Crystal record: Zr2Ir2AlGa3 (Cm)

Zr2Ir2AlGa3 was derived from ZrIrGa2 (Cmcm) by replacing 25% of the Ga by Al in an ordered pattern.

VASP relaxed the cell in r2SCAN, with PBE PAW potentials (Al, Ga_d, Zr_sv, Ir), a 450 eV cutoff, Gaussian smearing of 0.1 eV. A copy was also relaxed with PBEsol (GPAW) and the machine-learned potential SevenNet-l3i5.

Computing times, on virtual CPUs of a shared Intel Xeon server
Method | k-points | One run
r2SCAN (VASP) | 10×10×6 | not given
r2SCAN (GPAW) | 10×10×6 | 7.3 min on 8 CPUs
PBEsol (GPAW) | 10×10×6 | 2.6 min on 8 CPUs
SevenNet-l3i5 | n/a | under 1 s on 1 CPU
One run is the wall time to compute the 8-atom cell from scratch, at fixed geometry with those k-points, plus any analysis of its bands, orbitals and charges, which differs between methods.

The density of states is a broadened average over interpolated bands, and can be 20% or more from the value at the Fermi level itself.

data_Zr2Ir2AlGa3
_symmetry_space_group_name_H-M 'Cm'
_symmetry_Int_Tables_number 8
_cell_length_a 9.735
_cell_length_b 4.208
_cell_length_c 6.523
_cell_angle_alpha 90
_cell_angle_beta 90.33
_cell_angle_gamma 90
loop_
_atom_site_label
_atom_site_fract_x
_atom_site_fract_y
_atom_site_fract_z
Al1 0.3623 0 0.0532
Ga1 0.6296 0 0.9513
Ga2 0.6312 0 0.5489
Ga3 0.3724 0 0.4516
Zr1 0.082 0 0.2499
Zr2 0.9175 0 0.7472
Ir1 0.7986 0 0.25
Ir2 0.2065 0 0.7479

Method | Formation energy (eV/atom) | Volume per atom (Å³) | Bulk modulus (GPa) | Density of states within 0.4 eV of E_F (states/eV per atom)
r2SCAN | −0.818 | 16.70 | n/a | 0.43
PBEsol | −0.732 | 16.51 | n/a | 0.48
SevenNet-l3i5 | −0.731 | 17.05 | 143 | n/a

It has no band gap in r2SCAN, and the states at the Fermi level are mainly Zr d and Ir d.

At 0 K, SevenNet-l3i5 finds a vibration that is very soft or unstable.